Relaxed structures: PtPdGeSi

Films of PtPdGeSi were cut with (010) or (110) faces. Each has the bulk's composition, and bare surfaces. Indices refer to the conventional cell of the ordered crystal (Pmc21). The in-plane lattice was held at the bulk's, and all atoms relaxed.

The (110) surface of PtPdGeSi (Pmc21), 9.3 Å film, relaxed in PBEsol:
24
Lattice="5.6325 0 0 0 7.0645 0 0 0 21.2396" pbc="T T F"
Ge 3.809 3.718 6.442
Si 4.617 0.281 6.794
Pd 2.825 5.836 7.478
Pt 5.62 2.386 7.603
Pd 5.59 5.202 7.642
Pt 2.881 1.675 7.793
Ge 1.036 0.21 8.476
Si 1.797 3.776 8.462
Ge 3.879 5.381 9.613
Si 4.521 1.867 9.661
Pt 0.06 3.933 10.422
Pd 2.792 0.379 10.493
Pd 5.608 6.886 10.747
Pt 2.876 3.333 10.817
Ge 1.063 1.884 11.627
Si 1.705 5.398 11.579
Si 4.613 3.489 12.777
Ge 3.852 7.055 12.764
Pt 0.065 5.59 13.446
Pd 2.773 2.063 13.597
Pt 2.804 4.879 13.637
Pd 0.009 1.429 13.762
Si 1.801 6.984 14.446
Ge 0.992 3.547 14.798
